Computed properties of SrZn2AsSb (P3m1)

The starting structure is that of SrMg2As2 (P-3m1), with Mg replaced by Zn and half of the As replaced by Sb in one ordered arrangement.

The geometry is from PBEsol (VASP, 450 eV cutoff) under symmetry constraints. Values from the machine-learned potential MACE-MPA-0 follow a separate relaxation.

Computing times, on virtual CPUs of a shared server
Method | k-points | One run
PBEsol (VASP) | 10×10×5 | 67 s on 1 CPU
r2SCAN (VASP) | 10×10×5 | 8 min on 1 CPU
MACE-MPA-0 | n/a | under 1 s on 1 CPU
One run is the wall time to compute the 5-atom cell from scratch, at fixed geometry with those k-points, plus any analysis of its bands, orbitals and charges, which differs between methods.

The density of states is a broadened average over interpolated bands, and can be 20% or more from the value at the Fermi level itself.

The crystal is trigonal (P3m1). Its primitive cell in JSON:
{"lattice_angstrom": [[4.3355, 0.0, 0.0], [-2.1677, 3.7546, 0.0], [0.0, 0.0, 7.4181]], "species": ["Zn", "Zn", "As", "Sr", "Sb"], "fractional": [[0.6667, 0.3333, 0.3619], [0.3333, 0.6667, 0.6185], [0.3333, 0.6667, 0.2703], [0.0, 0.0, 0.0174], [0.6667, 0.3333, 0.7319]]}

At 0 K, MACE-MPA-0 finds no imaginary vibration in a supercell of 20 atoms.

Method | Formation energy (eV/atom) | Volume per atom (Å³) | Bulk modulus (GPa) | Density of states at E_F (states/eV per atom)
PBEsol | −0.537 | 24.15 | n/a | 0.04
MACE-MPA-0 | −0.556 | 25.47 | 47 | n/a

It has no band gap in PBEsol.